Relaxed structures: Cu2GeSe3

Films of Cu2GeSe3 with (100) faces were cut to different thicknesses. Each has the bulk's composition, and bare surfaces. Indices refer to the conventional cell of the ordered crystal (Imm2). The in-plane lattice was held at the bulk's, and all atoms relaxed.

Cu2GeSe3 (Imm2), relaxed in PBEsol (Quantum ESPRESSO):
{"group": "Imm2", "cell": {"a": 3.971, "b": 11.647, "c": 5.475}, "sites": [["Cu", "4d", 0, 0.3329, 0.8545], ["Ge", "2a", 0, 0, 0.8829], ["Se", "2b", 0, 0.5, 0.1059], ["Se", "4d", 0, 0.1718, 0.1209]]}

The (100) surface of Cu2GeSe3 (Imm2), 4.0 Å film, relaxed in PBEsol (Quantum ESPRESSO):
12
Lattice="11.6463 0 0 0 5.4756 0 0 0 14.992" pbc="T T F"
Se 2.979 3.472 6.208
Se 10.603 3.472 6.208
Se 6.791 3.528 6.54
Ge 0.968 2.583 6.994
Cu 4.793 2.486 7.26
Cu 8.789 2.486 7.26
Cu 2.966 5.224 7.732
Cu 10.617 5.224 7.732
Ge 6.791 5.321 7.998
Se 0.968 0.79 8.452
Se 4.78 0.734 8.784
Se 8.802 0.734 8.784

The (100) surface of Cu2GeSe3 (Imm2), 6.0 Å film, relaxed in PBEsol (Quantum ESPRESSO):
18
Lattice="11.6463 0 0 0 5.4756 0 0 0 16.9834" pbc="T T F"
Se 2.959 3.67 6.25
Se 10.623 3.67 6.25
Se 6.791 3.677 6.464
Cu 4.813 2.586 7.125
Cu 8.769 2.586 7.125
Ge 0.968 2.829 7.156
Se 0.968 0.748 8.492
Se 4.737 0.711 8.492
Se 8.846 0.711 8.492
Cu 2.953 4.485 8.492
Cu 10.629 4.485 8.492
Ge 6.791 4.906 8.492
Ge 0.968 2.829 9.828
Cu 4.813 2.586 9.859
Cu 8.769 2.586 9.859
Se 6.791 3.677 10.52
Se 2.959 3.67 10.733
Se 10.623 3.67 10.733

The (100) surface of Cu2GeSe3 (Imm2), 8.0 Å film, relaxed in PBEsol (Quantum ESPRESSO):
24
Lattice="11.6463 0 0 0 5.4756 0 0 0 18.9748" pbc="T T F"
Se 2.919 3.692 6.236
Se 10.663 3.692 6.236
Se 6.791 3.609 6.375
Cu 4.779 2.621 7.107
Cu 8.803 2.621 7.107
Ge 0.968 3.054 7.383
Ge 6.791 4.957 8.283
Cu 2.828 4.686 8.405
Cu 10.754 4.686 8.405
Se 4.755 0.767 8.505
Se 8.827 0.767 8.505
Se 0.968 0.902 8.591
Se 6.791 3.64 10.384
Se 3.004 3.505 10.47
Se 10.578 3.505 10.47
Cu 4.931 1.948 10.57
Cu 8.651 1.948 10.57
Ge 0.968 2.219 10.692
Ge 6.791 0.316 11.592
Cu 2.98 5.358 11.868
Cu 10.602 5.358 11.868
Se 0.968 0.871 12.6
Se 4.84 0.954 12.739
Se 8.742 0.954 12.739
